Relaxed structures: Y2Sc3InN6

In Y2Sc3InN6, every In atom was replaced by Al or Ga. Each began in the structure of Y2Sc3InN6, and the atoms and the lattice relaxed within its symmetry.

Y2Sc3AlN6 (Cm), relaxed in PBE (Quantum ESPRESSO):
{"group": "Cm", "cell": {"a": 16.826, "b": 3.234, "c": 5.67, "beta": 108.35}, "sites": [["Al", "2a", 0.0069, 0, 0.0338], ["N", "2a", 0.0749, 0.5, 0.9379], ["N", "2a", 0.0844, 0, 0.3986], ["N", "2a", 0.2513, 0, 0.2496], ["N", "2a", 0.2521, 0.5, 0.7439], ["N", "2a", 0.407, 0.5, 0.5582], ["N", "2a", 0.4204, 0, 0.0678], ["Sc", "2a", 0.1698, 0.5, 0.3387], ["Sc", "2a", 0.3349, 0.5, 0.1633], ["Sc", "2a", 0.3355, 0, 0.6672], ["Y", "2a", 0.1661, 0, 0.84], ["Y", "2a", 0.4967, 0, 0.501]]}

Y2Sc3GaN6 (Cm), held on the lattice of Y2Sc3InN6, relaxed in PBE (Quantum ESPRESSO):
{"group": "Cm", "cell": {"a": 17.166, "b": 3.318, "c": 5.712, "beta": 108.83}, "sites": [["Ga", "2a", 0.4894, 0.5, 0.963], ["N", "2a", 0.0857, 0.5, 0.9313], ["N", "2a", 0.0943, 0, 0.4498], ["N", "2a", 0.2484, 0, 0.2566], ["N", "2a", 0.2508, 0.5, 0.7472], ["N", "2a", 0.4146, 0.5, 0.5896], ["N", "2a", 0.4225, 0, 0.0625], ["Sc", "2a", 0.1643, 0.5, 0.3367], ["Sc", "2a", 0.165, 0, 0.8405], ["Sc", "2a", 0.3281, 0, 0.658], ["Y", "2a", 0.0043, 0.5, 0.5033], ["Y", "2a", 0.3325, 0.5, 0.1613]]}
